Relaxed structures: Zr2AuZn

In Zr2AuZn, every Au atom was replaced by Ni, Cu or Ag. Each began in the structure of Zr2AuZn, and the atoms and the lattice relaxed within its symmetry.

Zr2AuZn (P4/mmm), relaxed in AM05 (VASP):
{"group": "P4/mmm", "cell": {"a": 3.093, "c": 7.704}, "sites": [["Au", "1c", 0.5, 0.5, 0], ["Zn", "1d", 0.5, 0.5, 0.5], ["Zr", "2g", 0, 0, 0.2577]]}

Zr2AuZn (P4/mmm), relaxed in TPSS (VASP):
{"group": "P4/mmm", "cell": {"a": 3.136, "c": 7.651}, "sites": [["Au", "1c", 0.5, 0.5, 0], ["Zn", "1d", 0.5, 0.5, 0.5], ["Zr", "2g", 0, 0, 0.2593]]}

Zr2AuZn (P4/mmm), relaxed in mBEEF (VASP):
{"group": "P4/mmm", "cell": {"a": 3.112, "c": 7.751}, "sites": [["Au", "1c", 0.5, 0.5, 0], ["Zn", "1d", 0.5, 0.5, 0.5], ["Zr", "2g", 0, 0, 0.2547]]}

Zr2AuZn (P4/mmm), relaxed in HSE06 (our DFT code):
{"group": "P4/mmm", "cell": {"a": 3.155, "c": 7.698}, "sites": [["Au", "1c", 0.5, 0.5, 0], ["Zn", "1d", 0.5, 0.5, 0.5], ["Zr", "2g", 0, 0, 0.2566]]}

Zr2AuZn (P4/mmm), relaxed in HSE12s (our DFT code):
{"group": "P4/mmm", "cell": {"a": 3.161, "c": 7.704}, "sites": [["Au", "1c", 0.5, 0.5, 0], ["Zn", "1d", 0.5, 0.5, 0.5], ["Zr", "2g", 0, 0, 0.2559]]}

Zr2NiZn (P4/mmm), unstable to distortion according to a learned potential, relaxed in PBEsol (our DFT code):
{"group": "P4/mmm", "cell": {"a": 3.248, "c": 6.383}, "sites": [["Ni", "1c", 0.5, 0.5, 0], ["Zn", "1d", 0.5, 0.5, 0.5], ["Zr", "2g", 0, 0, 0.2395]]}

Zr2NiZn (P4/mmm), unstable to distortion according to a learned potential, relaxed in AM05 (VASP):
{"group": "P4/mmm", "cell": {"a": 3.248, "c": 6.39}, "sites": [["Ni", "1c", 0.5, 0.5, 0], ["Zn", "1d", 0.5, 0.5, 0.5], ["Zr", "2g", 0, 0, 0.2395]]}

Zr2NiZn (P4/mmm), unstable to distortion according to a learned potential, relaxed in TPSS (VASP):
{"group": "P4/mmm", "cell": {"a": 3.261, "c": 6.423}, "sites": [["Ni", "1c", 0.5, 0.5, 0], ["Zn", "1d", 0.5, 0.5, 0.5], ["Zr", "2g", 0, 0, 0.2399]]}

Zr2NiZn (P4/mmm), unstable to distortion according to a learned potential, relaxed in mBEEF (VASP):
{"group": "P4/mmm", "cell": {"a": 3.27, "c": 6.465}, "sites": [["Ni", "1c", 0.5, 0.5, 0], ["Zn", "1d", 0.5, 0.5, 0.5], ["Zr", "2g", 0, 0, 0.2384]]}

Zr2NiZn (P4/mmm), unstable to distortion according to a learned potential, relaxed in HSE06 (our DFT code):
{"group": "P4/mmm", "cell": {"a": 3.27, "c": 6.485}, "sites": [["Ni", "1c", 0.5, 0.5, 0], ["Zn", "1d", 0.5, 0.5, 0.5], ["Zr", "2g", 0, 0, 0.2384]]}

Zr2NiZn (P4/mmm), unstable to distortion according to a learned potential, relaxed in HSE12s (our DFT code):
{"group": "P4/mmm", "cell": {"a": 3.27, "c": 6.499}, "sites": [["Ni", "1c", 0.5, 0.5, 0], ["Zn", "1d", 0.5, 0.5, 0.5], ["Zr", "2g", 0, 0, 0.2381]]}

Zr2CuZn (P4/mmm), relaxed in PBEsol (our DFT code):
{"group": "P4/mmm", "cell": {"a": 3.223, "c": 6.657}, "sites": [["Cu", "1c", 0.5, 0.5, 0], ["Zn", "1d", 0.5, 0.5, 0.5], ["Zr", "2g", 0, 0, 0.2448]]}

Zr2CuZn (P4/mmm), relaxed in AM05 (VASP):
{"group": "P4/mmm", "cell": {"a": 3.225, "c": 6.662}, "sites": [["Cu", "1c", 0.5, 0.5, 0], ["Zn", "1d", 0.5, 0.5, 0.5], ["Zr", "2g", 0, 0, 0.2448]]}

Zr2CuZn (P4/mmm), relaxed in TPSS (VASP):
{"group": "P4/mmm", "cell": {"a": 3.243, "c": 6.669}, "sites": [["Cu", "1c", 0.5, 0.5, 0], ["Zn", "1d", 0.5, 0.5, 0.5], ["Zr", "2g", 0, 0, 0.2452]]}

Zr2CuZn (P4/mmm), relaxed in mBEEF (VASP):
{"group": "P4/mmm", "cell": {"a": 3.248, "c": 6.734}, "sites": [["Cu", "1c", 0.5, 0.5, 0], ["Zn", "1d", 0.5, 0.5, 0.5], ["Zr", "2g", 0, 0, 0.2443]]}

Zr2CuZn (P4/mmm), relaxed in HSE06 (our DFT code):
{"group": "P4/mmm", "cell": {"a": 3.276, "c": 6.701}, "sites": [["Cu", "1c", 0.5, 0.5, 0], ["Zn", "1d", 0.5, 0.5, 0.5], ["Zr", "2g", 0, 0, 0.2438]]}

Zr2CuZn (P4/mmm), relaxed in HSE12s (our DFT code):
{"group": "P4/mmm", "cell": {"a": 3.28, "c": 6.73}, "sites": [["Cu", "1c", 0.5, 0.5, 0], ["Zn", "1d", 0.5, 0.5, 0.5], ["Zr", "2g", 0, 0, 0.2436]]}

Zr2AgZn (P4/mmm), relaxed in PBEsol (our DFT code):
{"group": "P4/mmm", "cell": {"a": 3.062, "c": 7.872}, "sites": [["Ag", "1c", 0.5, 0.5, 0], ["Zn", "1d", 0.5, 0.5, 0.5], ["Zr", "2g", 0, 0, 0.2627]]}

Zr2AgZn (P4/mmm), relaxed in AM05 (VASP):
{"group": "P4/mmm", "cell": {"a": 3.068, "c": 7.856}, "sites": [["Ag", "1c", 0.5, 0.5, 0], ["Zn", "1d", 0.5, 0.5, 0.5], ["Zr", "2g", 0, 0, 0.2626]]}

Zr2AgZn (P4/mmm), relaxed in TPSS (VASP):
{"group": "P4/mmm", "cell": {"a": 3.114, "c": 7.772}, "sites": [["Ag", "1c", 0.5, 0.5, 0], ["Zn", "1d", 0.5, 0.5, 0.5], ["Zr", "2g", 0, 0, 0.2637]]}

Zr2AgZn (P4/mmm), relaxed in mBEEF (VASP):
{"group": "P4/mmm", "cell": {"a": 3.079, "c": 8.012}, "sites": [["Ag", "1c", 0.5, 0.5, 0], ["Zn", "1d", 0.5, 0.5, 0.5], ["Zr", "2g", 0, 0, 0.2618]]}

Zr2AgZn (P4/mmm), relaxed in HSE06 (our DFT code):
{"group": "P4/mmm", "cell": {"a": 3.14, "c": 7.819}, "sites": [["Ag", "1c", 0.5, 0.5, 0], ["Zn", "1d", 0.5, 0.5, 0.5], ["Zr", "2g", 0, 0, 0.2629]]}

Zr2AgZn (P4/mmm), relaxed in HSE12s (our DFT code):
{"group": "P4/mmm", "cell": {"a": 3.143, "c": 7.86}, "sites": [["Ag", "1c", 0.5, 0.5, 0], ["Zn", "1d", 0.5, 0.5, 0.5], ["Zr", "2g", 0, 0, 0.2629]]}

Zr2CuZn (P4/mmm), held on the lattice of Zr2AuZn, relaxed in r2SCAN (our DFT code):
{"group": "P4/mmm", "cell": {"a": 3.132, "c": 7.747}, "sites": [["Cu", "1c", 0.5, 0.5, 0], ["Zn", "1d", 0.5, 0.5, 0.5], ["Zr", "2g", 0, 0, 0.2429]]}

Zr2CuZn (P4/mmm), held on the lattice of Zr2AuZn, relaxed in PBEsol (our DFT code):
{"group": "P4/mmm", "cell": {"a": 3.09, "c": 7.72}, "sites": [["Cu", "1c", 0.5, 0.5, 0], ["Zn", "1d", 0.5, 0.5, 0.5], ["Zr", "2g", 0, 0, 0.2422]]}

Zr2CuZn (P4/mmm), held on the lattice of Zr2AuZn, relaxed in AM05 (VASP):
{"group": "P4/mmm", "cell": {"a": 3.093, "c": 7.704}, "sites": [["Cu", "1c", 0.5, 0.5, 0], ["Zn", "1d", 0.5, 0.5, 0.5], ["Zr", "2g", 0, 0, 0.2426]]}

Zr2CuZn (P4/mmm), held on the lattice of Zr2AuZn, relaxed in TPSS (VASP):
{"group": "P4/mmm", "cell": {"a": 3.136, "c": 7.65}, "sites": [["Cu", "1c", 0.5, 0.5, 0], ["Zn", "1d", 0.5, 0.5, 0.5], ["Zr", "2g", 0, 0, 0.2429]]}

Zr2CuZn (P4/mmm), held on the lattice of Zr2AuZn, relaxed in mBEEF (VASP):
{"group": "P4/mmm", "cell": {"a": 3.111, "c": 7.756}, "sites": [["Cu", "1c", 0.5, 0.5, 0], ["Zn", "1d", 0.5, 0.5, 0.5], ["Zr", "2g", 0, 0, 0.2408]]}

Zr2CuZn (P4/mmm), held on the lattice of Zr2AuZn, relaxed in HSE06 (our DFT code):
{"group": "P4/mmm", "cell": {"a": 3.154, "c": 7.698}, "sites": [["Cu", "1c", 0.5, 0.5, 0], ["Zn", "1d", 0.5, 0.5, 0.5], ["Zr", "2g", 0, 0, 0.2441]]}

Zr2CuZn (P4/mmm), held on the lattice of Zr2AuZn, relaxed in HSE12s (our DFT code):
{"group": "P4/mmm", "cell": {"a": 3.161, "c": 7.704}, "sites": [["Cu", "1c", 0.5, 0.5, 0], ["Zn", "1d", 0.5, 0.5, 0.5], ["Zr", "2g", 0, 0, 0.2439]]}
